Mn3Co3Pt2Ni2 (P4mm)

Mn3Co3Pt2Ni2 was modelled from Mn3Fe3Pt2Ni2 (P4mm; itself made from Fe3Ni2 by substitution) by replacing Fe by Co.

How was it computed?
Structure relaxed by PBEsol in a DFT program. Relaxed separately: the machine-learned potential PET-OMat-S.

Computing times, on virtual CPUs of a shared AMD EPYC server
Method | k-points | One run
PBEsol | 12×12×2 | 2.2 min on 1 CPU
HSE06 | 11×11×2 | 1.9 min on 16 CPUs
PET-OMat-S | n/a | under 1 s on 1 CPU
One run is the wall time to compute the 10-atom cell from scratch, at fixed geometry with those k-points, plus any analysis of its bands, orbitals and charges, which differs between methods.

The formation energy's elemental references include antiferromagnetic fcc Mn. The density of states is a broadened average over interpolated bands, and can be 20% or more from the value at the Fermi level itself. Bulk Mn3Co3Pt2Ni2 was computed with parallel spins. At its relaxed geometry under PBEsol, the lower of two antiparallel starts ends within 15 meV per magnetic atom, so the true order is left open.

What does the calculation predict?
Property | PBEsol | PET-OMat-S
Formation energy (eV/atom) | 0.011 | −0.072
Spin moment per atom (μB) | 1.78 | n/a
Volume per atom (Å³) | 12.23 | 12.75
Bulk modulus (GPa) | n/a | 180
Density of states at E_F (states/eV per atom) | 1.08 | n/a

It has no band gap in PBEsol, and the states at the Fermi level are mainly Co d and Mn d. r2SCAN in a DFT program has no result, as it relaxes the parent to another structure.

What is known of its stability?
At 0 K, PET-OMat-S finds no imaginary vibration at the zone centre.

Where are the atoms?
The crystal is tetragonal (P4mm). Its primitive cell in POSCAR format:
Mn3Co3Pt2Ni2
1.0
2.7016 0 0
0 2.7016 0
0 0 16.756
Mn Co Ni Pt
3 3 2 2
Direct
0 0 0.0879
0 0 0.3127
0 0 0.5041
0 0 0.9069
0 0 0.6913
0.5 0.5 0.9919
0.5 0.5 0.4096
0.5 0.5 0.5987
0.5 0.5 0.1999
0.5 0.5 0.797